Relaxed structures: W4Se5S3

In W4Se5S3, one Se atom in 10 (site 3 of 5) was replaced by P, As or Bi. All runs used one cell of 24 atoms, in which the atoms and the lattice relaxed.

P substituting for Se (site 3 of 5) in W4Se5S3 (Cm), 1 in 10, relaxed in PBE+D3(BJ):
24
Lattice="-3.2356 -5.5952 -0.0219 -3.2356 5.5952 0.0218 1.6177 -2.7138 -12.3927" pbc="T T T"
Se -1.617 -6.51 -11.016
Se -1.619 -0.92 -11
S -3.233 -3.702 -10.81
S -0.003 -3.702 -10.81
W -1.618 -4.644 -9.286
W -3.234 -1.849 -9.273
W -0.002 -1.848 -9.274
W -1.618 0.947 -9.277
S -4.854 -0.919 -7.755
S -1.617 -0.912 -7.751
Se -3.25 -3.731 -7.567
Se -3.22 1.865 -7.546
Se -1.618 -4.586 -4.812
Se -3.231 -1.793 -4.786
Se -0.005 -1.793 -4.786
P -1.618 1.012 -4.665
W -3.259 -3.687 -3.111
W -4.854 -0.856 -3.1
W -1.618 -0.824 -3.104
W -3.213 1.908 -3.089
S -4.854 0.982 -1.572
S -1.618 0.993 -1.533
Se -3.24 -1.795 -1.406
Se -3.231 3.8 -1.384

As substituting for Se (site 3 of 5) in W4Se5S3 (Cm), 1 in 10, relaxed in PBE+D3(BJ):
24
Lattice="-3.236 -5.5956 -0.0023 -3.2358 5.5955 0.0028 1.6189 -2.6696 -12.4872" pbc="T T T"
Se -1.617 -6.47 -11.093
Se -1.618 -0.874 -11.092
S -3.235 -3.661 -10.892
S 0 -3.661 -10.892
W -1.617 -4.599 -9.371
W -3.234 -1.799 -9.366
W -0.001 -1.799 -9.367
W -1.617 0.996 -9.37
S -4.853 -0.866 -7.845
S -1.617 -0.864 -7.842
Se -3.239 -3.672 -7.651
Se -3.231 1.924 -7.648
As -1.618 0.996 -4.858
Se -1.618 -4.597 -4.795
Se -3.232 -1.8 -4.772
Se -0.003 -1.8 -4.771
W -3.26 -3.693 -3.087
W -4.853 -0.856 -3.084
W -1.618 -0.829 -3.083
W -3.21 1.902 -3.084
S -4.853 0.991 -1.564
S -1.617 0.996 -1.538
Se -3.237 -1.799 -1.388
Se -3.234 3.797 -1.386

Bi substituting for Se (site 3 of 5) in W4Se5S3 (Cm), 1 in 10, spin-polarized, relaxed in PBE+D3(BJ):
24
Lattice="-3.2339 -5.5914 0.0406 -3.2339 5.5914 -0.0404 1.6172 -2.5701 -12.8773" pbc="T T T"
Se -1.617 -0.767 -11.464
Se -1.617 -6.363 -11.429
S -3.236 -3.558 -11.24
S 0.003 -3.558 -11.241
W -1.617 -4.486 -9.715
W -3.237 -1.681 -9.734
W 0.004 -1.681 -9.735
W -1.617 1.11 -9.745
S -4.851 -0.74 -8.205
S -1.617 -0.749 -8.218
Se -3.221 -3.531 -7.997
Se -3.246 2.06 -8.038
Bi -1.617 0.95 -5.295
Se -1.617 -4.628 -4.777
Se -3.24 -1.826 -4.763
Se 0.006 -1.825 -4.763
W -4.851 -0.866 -3.083
W -1.617 -0.847 -3.062
W -3.215 1.884 -3.087
W -3.253 -3.707 -3.046
S -4.851 0.994 -1.564
S -1.617 0.992 -1.549
Se -3.233 -1.805 -1.367
Se -3.235 3.786 -1.408
